Relaxed structures: CoPt2Cu2

A uniaxial stress strained CoPt2Cu2 along [11-20]. Positive strain is tensile. The atoms and the rest of the lattice relaxed, so that the only stress is the imposed one.

CoPt2Cu2 (R3m), -3% uniaxial strain along [11-20], spin-polarized, relaxed in PBEsol:
{"group": "Cm", "cell": {"a": 4.662, "b": 2.585, "c": 10.743, "beta": 99.22}, "sites": [["Co", "2a", 0.297, 0.5, 0.3949], ["Cu", "2a", 0.0998, 0.5, 0.799], ["Cu", "2a", 0.404, 0, 0.2092], ["Pt", "2a", 0.0018, 0, 0.0035], ["Pt", "2a", 0.1974, 0, 0.5934]]}

CoPt2Cu2 (R3m), -1.5% uniaxial strain along [11-20], spin-polarized, relaxed in PBEsol:
{"group": "Cm", "cell": {"a": 4.639, "b": 2.625, "c": 10.688, "beta": 98.79}, "sites": [["Co", "2a", 0.2976, 0.5, 0.3949], ["Cu", "2a", 0.0998, 0.5, 0.799], ["Cu", "2a", 0.4035, 0, 0.2091], ["Pt", "2a", 0.0015, 0, 0.0035], ["Pt", "2a", 0.1977, 0, 0.5935]]}

CoPt2Cu2 (R3m), +1.5% uniaxial strain along [11-20], spin-polarized, relaxed in PBEsol:
{"group": "Cm", "cell": {"a": 4.591, "b": 2.705, "c": 10.575, "beta": 97.83}, "sites": [["Co", "2a", 0.2009, 0, 0.605], ["Cu", "2a", 0.0974, 0.5, 0.7911], ["Cu", "2a", 0.4005, 0, 0.2009], ["Pt", "2a", 0.3021, 0.5, 0.4065], ["Pt", "2a", 0.4992, 0.5, 0.9966]]}

CoPt2Cu2 (R3m), +3% uniaxial strain along [11-20], spin-polarized, relaxed in PBEsol:
{"group": "Cm", "cell": {"a": 4.567, "b": 2.745, "c": 10.518, "beta": 97.31}, "sites": [["Co", "2a", 0.2001, 0, 0.605], ["Cu", "2a", 0.0978, 0.5, 0.7912], ["Cu", "2a", 0.4007, 0, 0.2008], ["Pt", "2a", 0.302, 0.5, 0.4064], ["Pt", "2a", 0.4995, 0.5, 0.9966]]}

CoPt2Cu2 (R3m), +3% uniaxial strain along [11-20], other dimensions held, spin-polarized, relaxed in PBEsol:
{"group": "Cm", "cell": {"a": 4.615, "b": 2.745, "c": 10.632, "beta": 98.32}, "sites": [["Co", "2a", 0.2016, 0, 0.6045], ["Cu", "2a", 0.0987, 0.5, 0.7913], ["Cu", "2a", 0.3999, 0, 0.2009], ["Pt", "2a", 0.3002, 0.5, 0.4065], ["Pt", "2a", 0.4996, 0.5, 0.9967]]}
